Orthorhombic HfTi3N from first principles

HfTi3N was modelled from Ti4N (Cmmm) by replacing 25% of the Ti by Hf in an ordered pattern.

Method
The geometry is from r2SCAN (our DFT code, 500 eV cutoff) under symmetry constraints. Single-point runs followed with the hybrid HSE06 (our DFT code) and RPA@r2SCAN (VASP). Values from PBEsol (our DFT code) follow a separate relaxation.

Computing times, on virtual CPUs of a shared AMD EPYC server
Method | k-points | One run
r2SCAN (our DFT code) | 8×8×13 | 93 s on 1 CPU
r2SCAN (VASP) | 8×8×13 | not given
PBEsol (our DFT code) | 8×8×13 | 44 s on 1 CPU
r2SCAN-L (VASP) | 8×8×13 | not given
r2SCAN+rVV10+SOC (our DFT code) | 8×8×13 | 2.1 min on 2 CPUs
HSE06 (our DFT code) | 7×7×11 | 64 s on 4 CPUs
RPA@r2SCAN (VASP) | n/a | not given
One run is the wall time to compute the 5-atom cell from scratch, at fixed geometry with those k-points, plus any analysis of its bands, orbitals and charges, which differs between methods. The RPA's time for a cell covers about twenty starts of its program, on the primitive cell and several k-meshes, which count as one run.

The RPA's numerical error is about 5 meV per atom in a crystal with a clear gap and 15 in one without, or at times three times that, so it doesn't resolve smaller differences. HSE06 tends to make a metal's bands too wide and its moments too large, so a GGA is often nearer to measurement. The density of states is a broadened average over interpolated bands, and can be 20% or more from the value at the Fermi level itself.

Properties
Property | r2SCAN | HSE06 | PBEsol | RPA@r2SCAN
Formation energy (eV/atom) | −0.810 | n/a | −0.787 | −0.728
Volume per atom (Å³) | 15.62 | n/a | 15.24 | n/a
Density of states within 0.4 eV of E_F (states/eV per atom) | 0.76 | 0.44 | 0.92 | n/a

It has no band gap in r2SCAN, and the states at the Fermi level are mainly Ti d. It has none in HSE06 either.

Stability
At 0 K, PBEsol finds it unstable against strain.

Structure
The crystal is orthorhombic (Amm2). Its primitive cell in JSON:
{"lattice_angstrom": [[3.6122, -3.4806, 0.0], [3.6122, 3.4806, 0.0], [0.0, 0.0, 3.1052]], "species": ["N", "Hf", "Ti", "Ti", "Ti"], "fractional": [[0.5098, 0.5098, 0.5], [0.2911, 0.2911, 0.0], [0.7037, 0.7037, 0.0], [0.7953, 0.2002, 0.5], [0.2002, 0.7953, 0.5]]}